Computed properties of Na2CdSiS3Te (Cm)

This crystal was derived from Ag2CdSiS3Te (Cm) by replacing Ag by Na.

HSE06: hybrid DFT (our DFT code), gave the structure
r2SCAN: meta-GGA DFT (our DFT code), relaxed for itself
r2SCAN+SOC: meta-GGA DFT (our DFT code), relaxed for itself

Computing times, on virtual CPUs of a shared AMD EPYC server
Method | k-points | One run
HSE06 (our DFT code) | 3×3×3 | 81 s on 1 CPU
r2SCAN (our DFT code) | 5×5×5 | 1.8 min on 1 CPU
r2SCAN+SOC (our DFT code) | 5×5×5 | 1.8 min on 2 CPUs
mTASK (VASP) | 5×5×5 | not given
One run is the wall time to compute the 8-atom cell from scratch, at fixed geometry with those k-points, plus any analysis of its bands, orbitals and charges, which differs between methods. Semilocal runs correct the energies, forces and stresses of HSE06 (our DFT code) for a coarse k-mesh, and a single run's time leaves them out.

The cell's proportions changed by 29% as it relaxed. The formation energy's elemental references include the S8 molecule. The HSE06 k-mesh is coarse, which can put its gap about 0.05 eV off.

Monoclinic, Cm (No. 8), with a = 8.033 Å, b = 7.867 Å, c = 7.006 Å, β = 112.7°
Si 2a (0.053, 0, 0.533)
S 2a (0.186, 0, 0.325), 4b (0.106, 0.216, 0.731)
Na 4b (0.452, 0.276, 0.025)
Cd 2a (0.528, 0, 0.523)
Te 2a (0.732, 0, 0.269)

Na has 3 S at 2.78 to 2.83 Å; Cd has 3 S at 2.56 to 2.61 and 1 Te at 2.85 Å; Si has 3 S at 2.11 to 2.13 and 1 Te at 2.53 Å.

Property | Method and value
Band gap (eV) | HSE06 gives 2.29, r2SCAN gives 1.80, r2SCAN+SOC gives 1.78
Formation energy (eV/atom) | HSE06 gives −0.881, r2SCAN gives −0.937, r2SCAN+SOC gives −0.935
Volume per atom (Å³) | HSE06 gives 25.52, r2SCAN gives 25.30, r2SCAN+SOC gives 25.30
Harmonic-mean electron mass (m_e) | r2SCAN gives 0.250

In HSE06 the gap is indirect. mTASK in the program VASP disagrees on the band gap, giving 3.20 eV. LDA in the program GPAW disagrees on the band gap, giving 1.08 eV.

At 0 K, HSE06 finds no imaginary vibration at the zone centre.